Crystal record: Sn4Pb6Se3STe6 (Pm)

This crystal was built from Sn2Ge3Se2Te3 (R-3m; itself made from GeTe by substitution) by replacing Ge by Pb, then replacing 25% of the Se by S in an ordered pattern.

The geometry is from PBEsol (VASP, 450 eV cutoff) under symmetry constraints. Single-point runs followed with the hybrid HSE06 (VASP). Values from the machine-learned potential PET-OMat-S follow a separate relaxation.

Computing times, on virtual CPUs of a shared Intel Xeon server
Method | k-points | One run
PBEsol (VASP) | 5×3×1 | 5.3 min on 2 CPUs
HSE06 (VASP) | 3×2×1 | 3.7 min on 16 CPUs
PET-OMat-S | n/a | under 1 s on 1 CPU
One run is the wall time to compute the 20-atom cell from scratch, at fixed geometry with those k-points, plus any analysis of its bands, orbitals and charges, which differs between methods.

Spin-orbit coupling is left out of the properties listed below, though the crystal holds Pb and Te. The formation energy's elemental references include the S8 molecule.

The crystal is monoclinic (Pm). Its primitive cell in fractional coordinates:
a, b, c = 4.408, 7.622, 18.14 Å; α, β, γ = 98.03°, 90°, 90°
Pb 0.5 0.8923 0.1865
Pb 0 0.3969 0.1876
Pb 0.5 0.1127 0.8154
Pb 0 0.5996 0.8136
Pb 0 0.0059 0.9976
Pb 0.5 0.493 0.9961
S 0 0.3012 0.9054
Se 0.5 0.8017 0.9047
Se 0 0.6966 0.0915
Se 0.5 0.1984 0.094
Sn 0 0.7991 0.3983
Sn 0.5 0.2986 0.398
Sn 0 0.1999 0.6031
Sn 0.5 0.7034 0.6036
Te 0 0.0985 0.2963
Te 0.5 0.5993 0.2969
Te 0.5 0.9998 0.5005
Te 0 0.5003 0.501
Te 0 0.9021 0.7065
Te 0.5 0.4008 0.7033

Sn has 6 Te at 3.12 to 3.15 Å.

Property | Method and value
Band gap (eV) | PBEsol gives 0.03, HSE06 gives 0.32
Formation energy (eV/atom) | PBEsol gives −0.400, PET-OMat-S gives −0.420
Volume per atom (Å³) | PBEsol gives 30.18, PET-OMat-S gives 31.99

The PBEsol gap is so narrow that the bands may be crossed or inverted.

At 0 K, PET-OMat-S finds it unstable against strain.